Computed properties of SbTe3Se2 (Pm)

SbTe3Se2 was built from SbTe5 (P2/m) by replacing 40% of the Te by Se in an ordered pattern.

The geometry is from r2SCAN (500 eV cutoff) under symmetry constraints. Values from PBEsol and the machine-learned potential PET-OMAD-S follow a separate relaxation.

Computing times, on virtual CPUs of a shared AMD EPYC server
Method | k-points | One run
r2SCAN | 7×10×5 | 2.3 min on 1 CPU
PBEsol | 7×10×5 | 89 s on 1 CPU
PET-OMAD-S | n/a | under 1 s on 1 CPU
One run is the wall time to compute the 6-atom cell from scratch, at fixed geometry with those k-points, plus any analysis of its bands, orbitals and charges, which differs between methods.

The density of states is a broadened average over interpolated bands, and can be 20% or more from the value at the Fermi level itself.

The crystal is monoclinic (Pm). Its primitive cell in fractional coordinates:
a, b, c = 5.494, 4.139, 8.122 Å; α, β, γ = 90°, 86.55°, 90°
Sb 0.0149 0 0.988
Te 0.0013 0.5 0.5051
Te 0.714 0 0.3519
Te 0.6638 0.5 0.8569
Se 0.2549 0 0.6897
Se 0.3511 0.5 0.1084

At 0 K, r2SCAN finds no imaginary vibration at the zone centre.

Property | Method and value
Formation energy (eV/atom) | r2SCAN gives −0.025, PBEsol gives −0.055, PET-OMAD-S gives −0.075
Volume per atom (Å³) | r2SCAN gives 30.73, PBEsol gives 28.30, PET-OMAD-S gives 28.09
Bulk modulus (GPa) | PET-OMAD-S gives 44
Density of states within 0.4 eV of E_F (states/eV per atom) | r2SCAN gives 0.40, PBEsol gives 0.42

It has no band gap in r2SCAN, and the states at the Fermi level are mainly Te p and Se p.